Computed properties of Ta6BiSb (Pm-3)

This crystal was modelled from Nb6BiSb (Pm-3; itself made from Nb3Sb by substitution) by replacing Nb by Ta.

We optimised the atoms and lattice with plane-wave r2SCAN in VASP, keeping the symmetry. We then ran optB88-vdW (Quantum ESPRESSO) on the result. For comparison we relaxed it with PBEsol (VASP) and the machine-learned potential PET-MAD-S 1.6.

Computing times, on virtual CPUs of a shared Intel Xeon server
Method | k-points | One run
r2SCAN (VASP) | 7×7×7 | not given
r2SCAN (GPAW) | 7×7×7 | 1.8 min on 6 CPUs
PBEsol (VASP) | 7×7×7 | not given
optB88-vdW (Quantum ESPRESSO) | 7×7×7 | not given
LAK (VASP) | 7×7×7 | not given
PET-MAD-S 1.6 | n/a | under 1 s on 1 CPU
One run is the wall time to compute the 8-atom cell from scratch, at fixed geometry with those k-points, plus any analysis of its bands, orbitals and charges, which differs between methods.

The density of states is a broadened average over interpolated bands, and can be 20% or more from the value at the Fermi level itself. A review of the runs doubts the density of states, as the average over energy may be far from the value at the Fermi level itself, and can even change the other way.

{"space_group": "Pm-3 (No. 200)", "abc_angstrom": [5.313, 5.313, 5.313], "angles": [90, 90, 90], "sites": [["Ta", "6f", 0, 0.5, 0.2526], ["Sb", "1b", 0.5, 0.5, 0.5], ["Bi", "1a", 0, 0, 0]]}

Formation energy (eV/atom): r2SCAN gives 0.032, PBEsol gives 0.029, PET-MAD-S 1.6 gives 0.002
Volume per atom (Å³): r2SCAN gives 18.75, PBEsol gives 18.39, PET-MAD-S 1.6 gives 18.68
Bulk modulus (GPa): PET-MAD-S 1.6 gives 167
Density of states within 0.4 eV of E_F (states/eV per atom): r2SCAN gives 0.43, PBEsol gives 0.50, optB88-vdW gives 0.53

It has no band gap in r2SCAN, and the states at the Fermi level are mainly Ta d.

At 0 K, PET-MAD-S 1.6 finds no imaginary vibration in a supercell of 64 atoms. In r2SCAN it is unstable against its elements.